MgLaAg2 (P63/mmc)

The starting structure is a calculated one from the Open Quantum Materials Database.

Method
r2SCAN: meta-GGA DFT (VASP), gave the structure
PBEsol: plane-wave DFT (VASP), relaxed for itself
PET-OMat-S: machine-learned potential, relaxed for itself

Computing times, on virtual CPUs of a shared Intel Xeon server
Method | k-points | One run
r2SCAN (VASP) | 8×8×4 | 3.1 min on 2 CPUs
PBEsol (VASP) | 8×8×4 | 2.1 min on 1 CPU
MS-B86bl (VASP) | 8×8×4 | 7 min on 1 CPU
PET-OMat-S | n/a | under 1 s on 1 CPU
One run is the wall time to compute the 8-atom cell from scratch, at fixed geometry with those k-points, plus any analysis of its bands, orbitals and charges, which differs between methods.

The density of states is a broadened average over interpolated bands, and can be 20% or more from the value at the Fermi level itself.

Structure
data_MgLaAg2
_symmetry_space_group_name_H-M 'P63/mmc'
_symmetry_Int_Tables_number 194
_cell_length_a 4.855
_cell_length_b 4.855
_cell_length_c 9.421
_cell_angle_alpha 90
_cell_angle_beta 90
_cell_angle_gamma 120
loop_
_atom_site_label
_atom_site_fract_x
_atom_site_fract_y
_atom_site_fract_z
Mg1 0 0 0
Ag1 0.6667 0.3333 0.0806
La1 0.3333 0.6667 0.25

Properties
Property | Method and value
Formation energy (eV/atom) | r2SCAN gives −0.286, PBEsol gives −0.280, PET-OMat-S gives −0.314
Volume per atom (Å³) | r2SCAN gives 24.04, PBEsol gives 23.17, PET-OMat-S gives 24.40
Bulk modulus (GPa) | PBEsol gives 64, PET-OMat-S gives 54
Density of states at E_F (states/eV per atom) | r2SCAN gives 0.83, PBEsol gives 0.85
Shear modulus (GPa) | PBEsol gives 24, PET-OMat-S gives 17
Debye temperature from elasticity (K) | PBEsol gives 219, PET-OMat-S gives 189
Highest phonon at Γ (cm⁻¹) | PBEsol gives 227, PET-OMat-S gives 212

It has no band gap in r2SCAN.

Stability
At 0 K, PBEsol finds no imaginary vibration at the zone centre.